Relaxed structures: Mn2Fe3PtNi2

One point defect at a time was put into Mn2Fe3PtNi2: Ni-on-Mn antisite (next to 6 Fe, 3 Mn, 1 Ni and 2 Pt); Fe-on-Pt antisite. The perfect cell has 32 atoms. Its lattice was held, and the atoms relaxed.

Mn2Fe3PtNi2 (Pm), spin-polarized, relaxed in r2SCAN:
{"group": "Pm", "cell": {"a": 4.432, "b": 2.722, "c": 8.775, "beta": 103.9}, "sites": [["Fe", "1a", 0.0375, 0, 0.9829], ["Fe", "1a", 0.257, 0, 0.7345], ["Fe", "1a", 0.5204, 0, 0.522], ["Mn", "1b", 0.1842, 0.5, 0.2522], ["Mn", "1b", 0.5343, 0.5, 0.9942], ["Ni", "1b", 0.0065, 0.5, 0.5071], ["Ni", "1b", 0.7759, 0.5, 0.7521], ["Pt", "1a", 0.6842, 0, 0.255]]}

Mn2Fe3PtNi2 (Pm), spin-polarized, relaxed in PBEsol (doubtful):
{"group": "Pm", "cell": {"a": 4.389, "b": 2.537, "c": 8.286, "beta": 99.76}, "sites": [["Fe", "1a", 0.0037, 0, 0.9938], ["Fe", "1a", 0.2487, 0, 0.7522], ["Fe", "1a", 0.5005, 0, 0.5071], ["Mn", "1b", 0.2478, 0.5, 0.2444], ["Mn", "1b", 0.4876, 0.5, 0.9937], ["Ni", "1b", 0.0131, 0.5, 0.5094], ["Ni", "1b", 0.7489, 0.5, 0.7504], ["Pt", "1a", 0.7496, 0, 0.2491]]}

A neutral Ni-on-Mn antisite (next to 6 Fe, 3 Mn, 1 Ni and 2 Pt) in Mn2Fe3PtNi2 (Pm), 32-atom cell, spin-polarized, relaxed in r2SCAN:
32
Lattice="-4.4294 5.4442 0.1536 -4.4294 -5.4442 0.1536 2.6173 0 8.4327" pbc="T T T"
Pt -1.805 -2.73 2.188
Pt -1.809 -0.004 2.241
Pt -1.809 2.726 2.241
Mn -4.014 -4.083 2.269
Mn -4.024 -1.367 2.298
Pt -6.234 0.008 2.342
Mn -4.012 1.361 2.343
Mn -4.024 4.09 2.298
Ni -0.873 -1.412 4.355
Ni -0.874 1.361 4.358
Fe -3.055 -2.718 4.534
Ni -5.303 -1.31 4.509
Ni -5.303 1.361 4.53
Fe -3.035 -0.014 4.57
Fe -3.035 2.736 4.57
Fe -7.484 -0.004 4.687
Fe -0.195 -0.014 6.26
Fe -4.625 -2.708 6.414
Fe -4.576 0.032 6.45
Fe -4.576 2.69 6.45
Ni -2.4 -4.083 6.469
Ni -2.308 -1.381 6.517
Ni -2.331 1.361 6.496
Ni -2.308 4.103 6.517
Fe -1.692 -2.781 8.442
Mn 0.472 -1.357 8.445
Fe -1.754 0.028 8.463
Ni -3.906 1.361 8.499
Mn 0.468 1.361 8.464
Fe -1.754 2.694 8.463
Mn -3.957 -1.365 8.599
Fe -6.121 0.059 8.595

A neutral Ni-on-Mn antisite (next to 6 Fe, 3 Mn, 1 Ni and 2 Pt) in Mn2Fe3PtNi2 (Pm), 32-atom cell, spin-polarized, relaxed in PBEsol (doubtful):
32
Lattice="-4.3889 5.0748 -0.0283 -4.3889 -5.0748 -0.0283 2.9311 0 8.1847" pbc="T T T"
Mn -3.661 -3.806 2.021
Mn -3.663 -1.283 1.995
Pt -5.851 0.004 2.004
Pt -1.472 0.003 2.016
Mn -3.658 1.269 1.969
Pt -5.851 2.533 2.004
Pt -1.472 2.534 2.016
Mn -3.663 3.82 1.995
Fe -2.92 -2.531 4.146
Ni -5.074 -1.272 4.122
Ni -0.685 -1.265 4.15
Fe -2.929 0.015 4.124
Ni -5.078 1.269 4.124
Fe -2.929 2.522 4.124
Fe 1.469 -0.006 4.175
Ni -0.698 1.269 4.164
Ni -2.185 -3.806 6.115
Fe -0.002 -2.53 6.13
Ni -2.192 -1.263 6.113
Fe -4.391 -0.007 6.101
Fe 0.002 0.013 6.139
Ni -2.194 1.269 6.115
Fe 0.002 2.524 6.139
Ni -2.192 3.8 6.113
Fe -1.456 -2.546 8.082
Mn -3.693 -1.282 8.085
Mn 0.696 -1.255 8.113
Fe -5.845 0.008 8.054
Fe -1.426 0.011 8.097
Ni -3.678 1.269 8.062
Mn 0.679 1.269 8.109
Fe -1.426 2.527 8.097

A neutral Fe-on-Pt antisite in Mn2Fe3PtNi2 (Pm), 32-atom cell, spin-polarized, relaxed in r2SCAN:
32
Lattice="-4.4294 5.4442 0.1536 -4.4294 -5.4442 0.1536 2.6173 0 8.4327" pbc="T T T"
Pt -1.831 -2.793 2.223
Pt -1.823 0 2.237
Pt -1.831 2.793 2.223
Mn -4.046 -4.11 2.269
Mn -4.014 -1.361 2.291
Mn -4.014 1.361 2.291
Mn -4.046 4.11 2.269
Fe -6.222 0 2.506
Ni -0.905 -1.376 4.349
Ni -0.905 1.376 4.349
Fe 1.304 0 4.377
Fe -3.067 -2.739 4.543
Ni -5.344 -1.316 4.476
Fe -3.074 0 4.549
Ni -5.344 1.316 4.476
Fe -3.067 2.739 4.543
Fe -0.2 0 6.281
Fe -4.625 -2.716 6.416
Fe -4.625 0 6.42
Fe -4.625 2.716 6.416
Ni -2.362 -4.085 6.483
Ni -2.355 -1.362 6.501
Ni -2.355 1.362 6.501
Ni -2.362 4.085 6.483
Fe -1.63 -2.73 8.433
Fe -1.63 2.73 8.433
Mn 0.548 -1.37 8.463
Fe -1.649 0 8.469
Mn 0.548 1.37 8.463
Mn -3.886 -1.325 8.623
Fe -6.072 0 8.585
Mn -3.886 1.325 8.623

A neutral Fe-on-Pt antisite in Mn2Fe3PtNi2 (Pm), 32-atom cell, spin-polarized, relaxed in PBEsol (doubtful):
32
Lattice="-4.3889 5.0748 -0.0283 -4.3889 -5.0748 -0.0283 2.9311 0 8.1847" pbc="T T T"
Mn -3.658 -3.8 1.94
Mn -3.658 3.8 1.94
Pt -5.852 -2.469 2.02
Mn -3.687 -1.293 1.986
Fe -5.796 0 2.012
Pt -1.466 0 2.024
Mn -3.687 1.293 1.986
Pt -5.852 2.469 2.02
Fe -7.286 0 4.048
Fe -2.917 -2.533 4.14
Ni -5.081 -1.236 4.108
Fe -2.925 0 4.122
Ni -5.081 1.236 4.108
Fe -2.917 2.533 4.14
Ni -0.68 -1.272 4.162
Ni -0.68 1.272 4.162
Ni -2.201 -3.819 6.102
Fe -0.027 -2.564 6.116
Ni -2.205 -1.271 6.113
Fe -4.389 0 6.102
Ni -2.205 1.271 6.113
Fe -0.027 2.564 6.116
Ni -2.201 3.819 6.102
Fe -0.022 0 6.151
Fe -5.81 0 8.043
Fe -1.447 -2.501 8.081
Mn -3.665 -1.272 8.107
Fe -1.503 0 8.14
Mn -3.665 1.272 8.107
Fe -1.447 2.501 8.081
Mn 0.717 -1.331 8.169
Mn 0.717 1.331 8.169
